Relaxed structures: HfTiSSe3

In HfTiSSe3, one Se atom in 12 (site 3 of 3) was replaced by Cl, As or Sb. All runs used one cell of 24 atoms, in which the atoms and the lattice relaxed.

Cl substituting for Se (site 3 of 3) in HfTiSSe3 (P3m1), 1 in 12, relaxed in PBE+D3(BJ) (VASP):
{"group": "P3m1", "cell": {"a": 7.15, "c": 11.82}, "sites": [["Cl", "1a", 0, 0, 0.6226], ["Hf", "1b", "1/3", "2/3", 0.9927], ["Hf", "3d", 0.3332, 0.1666, 0.9923], ["S", "1c", "2/3", "1/3", 0.8704], ["S", "3d", 0.1669, 0.3337, 0.8703], ["Se", "1a", 0, 0, 0.1333], ["Se", "1c", "2/3", "1/3", 0.3716], ["Se", "3d", 0.1653, 0.3307, 0.3748], ["Se", "3d", 0.5, 0, 0.1333], ["Se", "3d", 0.5007, 0.0013, 0.6309], ["Ti", "1b", "1/3", "2/3", 0.5002], ["Ti", "3d", 0.3425, 0.1712, 0.5015]]}

As substituting for Se (site 3 of 3) in HfTiSSe3 (P3m1), 1 in 12, relaxed in PBE+D3(BJ) (VASP):
{"group": "P3m1", "cell": {"a": 7.143, "c": 11.715}, "sites": [["As", "1a", 0, 0, 0.6332], ["Hf", "1b", "1/3", "2/3", 0.9898], ["Hf", "3d", 0.3334, 0.1667, 0.9917], ["S", "1c", "2/3", "1/3", 0.8685], ["S", "3d", 0.1657, 0.3314, 0.8674], ["Se", "1a", 0, 0, 0.1339], ["Se", "1c", "2/3", "1/3", 0.3727], ["Se", "3d", 0.0012, 0.5006, 0.1332], ["Se", "3d", 0.0013, 0.5006, 0.632], ["Se", "3d", 0.1671, 0.3343, 0.3727], ["Ti", "1b", "1/3", "2/3", 0.5031], ["Ti", "3d", 0.3307, 0.1654, 0.5026]]}

Sb substituting for Se (site 3 of 3) in HfTiSSe3 (P3m1), 1 in 12, relaxed in PBE+D3(BJ) (VASP):
{"group": "P3m1", "cell": {"a": 7.146, "c": 11.852}, "sites": [["Hf", "1b", "1/3", "2/3", 0.9898], ["Hf", "3d", 0.334, 0.167, 0.9947], ["S", "1c", "2/3", "1/3", 0.8719], ["S", "3d", 0.1647, 0.3294, 0.8704], ["Sb", "1a", 0, 0, 0.6519], ["Se", "1a", 0, 0, 0.1346], ["Se", "1c", "2/3", "1/3", 0.3666], ["Se", "3d", 0.0011, 0.5006, 0.6286], ["Se", "3d", 0.0031, 0.5016, 0.1334], ["Se", "3d", 0.1664, 0.3327, 0.3725], ["Ti", "1b", "1/3", "2/3", 0.5006], ["Ti", "3d", 0.341, 0.1705, 0.4953]]}
